Relaxed structures: MnCo2Al

Biaxial strain was applied to MnCo2Al in the (110) plane. Positive strain is tensile. The atoms and the rest of the lattice relaxed, so that the only stress is the imposed one.

MnCo2Al (Fm-3m), -1.6% biaxial strain in the (110) plane, spin-polarized, relaxed in PBEsol (VASP):
{"group": "Immm", "cell": {"a": 3.913, "b": 4.015, "c": 5.534}, "sites": [["Al", "2c", 0, 0, 0.5], ["Co", "4j", 0, 0.5, 0.2504], ["Mn", "2a", 0, 0, 0]]}

MnCo2Al (Fm-3m), -0.8% biaxial strain in the (110) plane, spin-polarized, relaxed in PBEsol (VASP):
{"group": "Immm", "cell": {"a": 3.945, "b": 3.996, "c": 5.579}, "sites": [["Al", "2c", 0, 0, 0.5], ["Co", "4j", 0, 0.5, 0.2502], ["Mn", "2a", 0, 0, 0]]}

MnCo2Al (Fm-3m), +0.8% biaxial strain in the (110) plane, spin-polarized, relaxed in PBEsol (VASP):
{"group": "Immm", "cell": {"a": 3.958, "b": 4.008, "c": 5.669}, "sites": [["Al", "2c", 0, 0, 0.5], ["Co", "4j", 0, 0.5, 0.2502], ["Mn", "2a", 0, 0, 0]]}

MnCo2Al (Fm-3m), +1.6% biaxial strain in the (110) plane, spin-polarized, relaxed in PBEsol (VASP):
{"group": "Immm", "cell": {"a": 3.938, "b": 4.04, "c": 5.714}, "sites": [["Al", "2c", 0, 0, 0.5], ["Co", "4j", 0, 0.5, 0.2504], ["Mn", "2a", 0, 0, 0]]}

MnCo2Al (Fm-3m), +1.6% biaxial strain in the (110) plane, other dimensions held, spin-polarized, relaxed in PBEsol (VASP):
{"group": "Immm", "cell": {"a": 3.977, "b": 4.04, "c": 5.714}, "sites": [["Al", "2c", 0, 0, 0.5], ["Co", "4j", 0, 0.5, 0.2502], ["Mn", "2a", 0, 0, 0]]}
